Cubic MgHgAl4O8 from first principles

This crystal was derived from MgZnAl4O8 (F-43m; itself made from ZnAl2O4 by substitution) by replacing Zn by Hg.

How was it computed?
Quantum ESPRESSO relaxed the cell in PBEsol, with GBRV 1.5 ultrasoft PBEsol pseudopotentials, cutoffs of 45 Ry for the orbitals and 360 Ry for the density, and Gaussian smearing of 0.1 eV. That geometry also served for the hybrid PBE0@PBE (GPAW). A copy was also relaxed with the machine-learned potential MACE-MPA-0.

Computing times, on virtual CPUs of a shared server
Method | k-points | One run
PBEsol (Quantum ESPRESSO) | 7×7×7 | 1.7 min on 4 CPUs
mBJ (VASP) | 7×7×7 | not given
PBE0@PBE (GPAW) | 4×4×4 | not given
MACE-MPA-0 | n/a | under 1 s on 1 CPU
One run is the wall time to compute the 14-atom cell from scratch, at fixed geometry with those k-points, plus any analysis of its bands, orbitals and charges, which differs between methods.

Spin-orbit coupling is left out of the properties listed below, though the crystal holds Hg.

Where are the atoms?
The crystal is cubic (F-43m). Its primitive cell in POSCAR format:
MgHgAl4O8
1.0
0 4.1552 4.1552
4.1552 0 4.1552
4.1552 4.1552 0
O Mg Al Hg
8 1 4 1
Direct
0.6904 0.1032 0.1032
0.6395 0.6395 0.6395
0.6395 0.0816 0.6395
0.6395 0.6395 0.0816
0.1032 0.6904 0.1032
0.1032 0.1032 0.6904
0.0816 0.6395 0.6395
0.1032 0.1032 0.1032
0.5 0.5 0.5
0.8742 0.3773 0.8742
0.8742 0.8742 0.3773
0.8742 0.8742 0.8742
0.3773 0.8742 0.8742
0.25 0.25 0.25

What does the calculation predict?
Property | Method and value
Band gap (eV) | PBEsol gives 2.37, PBE0@PBE gives 4.80
Formation energy (eV/atom) | PBEsol gives −2.624, MACE-MPA-0 gives −2.674
Volume per atom (Å³) | PBEsol gives 10.25, MACE-MPA-0 gives 10.57
Bulk modulus (GPa) | MACE-MPA-0 gives 170

In PBEsol the gap is direct; the valence edge is mainly O p; the conduction edge is mainly Hg s and O s.

What is known of its stability?
At 0 K, MACE-MPA-0 finds no imaginary vibration at the zone centre.